GaScAl2O6 (Pmma)

This crystal was modelled from LaScAl2O6 (Imm2; itself made from LaAlO3 by substitution) by replacing La by Ga, then rearranging the Sc and Ga atoms into a pattern of space group Pmma.

How was it computed?
r2SCAN: meta-GGA DFT (VASP), gave the structure
HSEsol: hybrid DFT (VASP), at the r2SCAN geometry

Computing times, on virtual CPUs of a shared Intel Xeon server
Method | k-points | One run
r2SCAN (VASP) | 4×4×3 | 6.7 min on 1 CPU
rSCAN (VASP) | 4×4×3 | 9.2 min on 1 CPU
HSEsol (VASP) | 2×2×2 | 3.5 min on 8 CPUs
One run is the wall time to compute the 20-atom cell from scratch, at fixed geometry with those k-points, plus any analysis of its bands, orbitals and charges, which differs between methods.

A machine-learned potential finds that this structure, once disturbed, distorts and gains at least 78 meV per atom.

Where are the atoms?
The crystal is orthorhombic (Pmma). Its primitive cell in fractional coordinates:
a, b, c = 4.856, 5.168, 7.445 Å; α, β, γ = 90°, 90°, 90°
O 0.7582 0.7536 0.3259
O 0.2604 0.2634 0.8259
O 0.2604 0.7536 0.8259
O 0.7582 0.2634 0.3259
O 0.7582 0.7536 0.6741
O 0.2604 0.2634 0.1741
O 0.2604 0.7536 0.1741
O 0.7582 0.2634 0.6741
O 0.379 0.0085 0.5
O 0.8432 0.5085 0
O 0.6397 0.0085 0
O 0.1755 0.5085 0.5
Al 0.5093 0.0085 0.75
Al 0.0093 0.5085 0.25
Al 0.0093 0.5085 0.75
Al 0.5093 0.0085 0.25
Sc 0.0421 0.0085 0
Sc 0.9766 0.0085 0.5
Ga 0.5614 0.5085 0.5
Ga 0.4573 0.5085 0

What does the calculation predict?
Property | r2SCAN | HSEsol
Band gap (eV) | 2.86 | 3.93
Formation energy (eV/atom) | −3.043 | n/a
Volume per atom (Å³) | 9.34 | n/a
Harmonic-mean electron mass (m_e) | 0.503 | n/a

In r2SCAN the gap is direct in this ordered cell; the valence edge is mainly O p; the conduction edge is mainly Sc d and Ga s.

What is known of its stability?
At 0 K, the machine-learned potential MACE-MPA-0 finds it unstable, with imaginary vibration at the zone centre (down to 122i cm⁻¹). In r2SCAN another ordering, of space group Pmma, lies 17 meV/atom lower.